Trigonal LiAsO3 from first principles

This crystal was built from KNO3 (P1) by replacing K by Li, then replacing N by As.

How was it computed?
We optimised the atoms and lattice with plane-wave PBE+D3(BJ) in Quantum ESPRESSO, keeping the symmetry. We then ran G0W0@PBEsol (VASP) on the result. For comparison we relaxed it with the machine-learned potential SevenNet-l3i5+D3(BJ).

Computing times, on virtual CPUs of a shared server
Method | k-points | One run
PBE+D3(BJ) (Quantum ESPRESSO) | 6×6×6 | 39 s on 1 CPU
r2SCAN+D3(BJ) (VASP) | 6×6×6 | not given
PBE0@PBE (GPAW) | 3×3×3 | not given
G0W0@PBEsol (VASP) | 3×3×3 | not given
SevenNet-l3i5+D3(BJ) | n/a | under 1 s on 1 CPU
One run is the wall time to compute the 5-atom cell from scratch, at fixed geometry with those k-points, plus any analysis of its bands, orbitals and charges, which differs between methods.

A machine-learned potential finds that this structure, once disturbed, distorts and gains at least 309 meV per atom. The G0W0@PBEsol k-mesh misses a band edge, which was reached by a step of 0.09 eV along the PBE+D3(BJ) bands.

Where are the atoms?
data_LiAsO3
_symmetry_space_group_name_H-M 'R3m'
_symmetry_Int_Tables_number 160
_cell_length_a 5.711
_cell_length_b 5.711
_cell_length_c 8.038
_cell_angle_alpha 90
_cell_angle_beta 90
_cell_angle_gamma 120
loop_
_atom_site_label
_atom_site_fract_x
_atom_site_fract_y
_atom_site_fract_z
As1 0 0 0.4923
O1 0.5008 0.0015 0.1326
Li1 0 0 0.9202

What does the calculation predict?
Band gap (eV): PBE+D3(BJ) gives 0.82, G0W0@PBEsol gives 2.94
Formation energy (eV/atom): PBE+D3(BJ) gives −1.171, SevenNet-l3i5+D3(BJ) gives −1.287
Volume per atom (Å³): PBE+D3(BJ) gives 15.13, SevenNet-l3i5+D3(BJ) gives 9.81
Harmonic-mean electron mass (m_e): PBE+D3(BJ) gives 0.423

In PBE+D3(BJ) the gap is indirect; the valence edge is mainly O p. In VASP, PBE+D3(BJ) gives a band gap of 0.73 eV and a volume per atom of 14.79 Å³. Local-orbital PBE+D3 in the program SIESTA disagrees on the band gap, giving 0.00 eV.

What is known of its stability?
At 0 K, PBE+D3(BJ) finds it unstable against strain.